Relaxed structures: Ti9FeAu17

A second Fe atom was put on Au sites at different distances from the first, in Fe-doped TiAu2. All runs used one cell of 27 atoms, in which the atoms and the lattice relaxed.

Ti9FeAu17 (I4mm), relaxed in r2SCAN:
{"group": "I4mm", "cell": {"a": 10.251, "c": 8.524}, "sites": [["Au", "2a", 0, 0, 0.6821], ["Au", "8c", 0.1581, 0.1581, 0.1658], ["Au", "8c", 0.172, 0.172, 0.838], ["Au", "8d", 0, 0.3307, 0.6606], ["Au", "8d", 0, 0.3362, 0.3325], ["Fe", "2a", 0, 0, 0.3676], ["Ti", "2a", 0, 0, 0.0004], ["Ti", "8c", 0.1528, 0.1528, 0.4926], ["Ti", "8d", 0, 0.3323, 0.9981]]}

Ti9FeAu17 (I4mm), relaxed in PBEsol:
{"group": "I4mm", "cell": {"a": 10.17, "c": 8.465}, "sites": [["Au", "2a", 0, 0, 0.6803], ["Au", "8c", 0.1588, 0.1588, 0.1662], ["Au", "8c", 0.1715, 0.1715, 0.8375], ["Au", "8d", 0, 0.3308, 0.6611], ["Au", "8d", 0, 0.3363, 0.3324], ["Fe", "2a", 0, 0, 0.3656], ["Ti", "2a", 0, 0, 0.0006], ["Ti", "8c", 0.1539, 0.1539, 0.4927], ["Ti", "8d", 0, 0.3322, 0.9985]]}

Ti9Fe2Au16 (I4/mmm), close pair, spin-polarized, relaxed in r2SCAN (doubtful):
{"group": "I4/mmm", "cell": {"a": 10.228, "c": 8.529}, "sites": [["Au", "16m", 0.1642, 0.1642, 0.1638], ["Au", "16n", 0, 0.333, 0.3361], ["Fe", "4e", 0, 0, 0.334], ["Ti", "2a", 0, 0, 0], ["Ti", "8h", 0.1509, 0.1509, 0.5], ["Ti", "8i", 0, 0.3319, 0]]}

Ti9Fe2Au16 (started in I4/mmm), close pair, spin-polarized, relaxed in PBEsol:
{"group": "I4mm", "cell": {"a": 10.123, "c": 8.452}, "sites": [["Au", "8c", 0.1633, 0.1633, 0.1643], ["Au", "8c", 0.1636, 0.1636, 0.8356], ["Au", "8d", 0, 0.3329, 0.6639], ["Au", "8d", 0, 0.333, 0.336], ["Fe", "2a", 0, 0, 0.3455], ["Fe", "2a", 0, 0, 0.6557], ["Ti", "2a", 0, 0, 0.9995], ["Ti", "8c", 0.1473, 0.1473, 0.5], ["Ti", "8d", 0, 0.3318, 0]]}

Ti9Fe2Au16 (Imm2), middle pair, relaxed in r2SCAN:
{"group": "Imm2", "cell": {"a": 10.063, "b": 10.216, "c": 8.596}, "sites": [["Au", "2a", 0, 0, 0.3453], ["Au", "2a", 0, 0, 0.6714], ["Au", "4c", 0.1594, 0.5, 0.823], ["Au", "4d", 0, 0.3203, 0.6565], ["Au", "4d", 0, 0.3499, 0.3313], ["Au", "8e", 0.1618, 0.1672, 0.1657], ["Au", "8e", 0.1762, 0.161, 0.8391], ["Fe", "4c", 0.1707, 0.5, 0.1346], ["Ti", "2a", 0, 0, 0.0031], ["Ti", "4c", 0.1644, 0.5, 0.5024], ["Ti", "4d", 0, 0.3529, 0.0127], ["Ti", "8e", 0.183, 0.1522, 0.51]]}

Ti9Fe2Au16 (Imm2), middle pair, relaxed in PBEsol:
{"group": "Imm2", "cell": {"a": 9.976, "b": 10.156, "c": 8.527}, "sites": [["Au", "2a", 0, 0, 0.3444], ["Au", "2a", 0, 0, 0.6709], ["Au", "4c", 0.1595, 0.5, 0.8244], ["Au", "4d", 0, 0.3207, 0.6575], ["Au", "4d", 0, 0.3483, 0.3314], ["Au", "8e", 0.1626, 0.1666, 0.1658], ["Au", "8e", 0.176, 0.161, 0.8384], ["Fe", "4c", 0.1695, 0.5, 0.1365], ["Ti", "2a", 0, 0, 0.0024], ["Ti", "4c", 0.164, 0.5, 0.502], ["Ti", "4d", 0, 0.3518, 0.0128], ["Ti", "8e", 0.1819, 0.1534, 0.5092]]}

Ti9Fe2Au16 (C2/m), far pair, relaxed in r2SCAN:
{"group": "C2/m", "cell": {"a": 13.235, "b": 10.174, "c": 8.6, "beta": 130.24}, "sites": [["Au", "4i", 0.0061, 0, 0.1688], ["Au", "4i", 0.1617, 0.5, 0.48], ["Au", "8j", 0.0137, 0.3331, 0.8505], ["Au", "8j", 0.1637, 0.1713, 0.5046], ["Au", "8j", 0.1756, 0.1553, 0.8423], ["Fe", "4i", 0.1695, 0.5, 0.7993], ["Ti", "2c", 0, 0, 0.5], ["Ti", "4h", 0, 0.351, 0.5], ["Ti", "4i", 0.1621, 0.5, 0.1634], ["Ti", "8j", 0.1836, 0.1516, 0.1756]]}

Ti9Fe2Au16 (C2/m), far pair, relaxed in PBEsol:
{"group": "C2/m", "cell": {"a": 13.134, "b": 10.108, "c": 8.53, "beta": 130.27}, "sites": [["Au", "4i", 0.0061, 0, 0.1691], ["Au", "4i", 0.1621, 0.5, 0.4816], ["Au", "8j", 0.0127, 0.3323, 0.8489], ["Au", "8j", 0.1644, 0.1708, 0.5051], ["Au", "8j", 0.1758, 0.1552, 0.8429], ["Fe", "4i", 0.1678, 0.5, 0.7995], ["Ti", "2c", 0, 0, 0.5], ["Ti", "4h", 0, 0.3502, 0.5], ["Ti", "4i", 0.1616, 0.5, 0.1625], ["Ti", "8j", 0.1826, 0.1527, 0.1749]]}
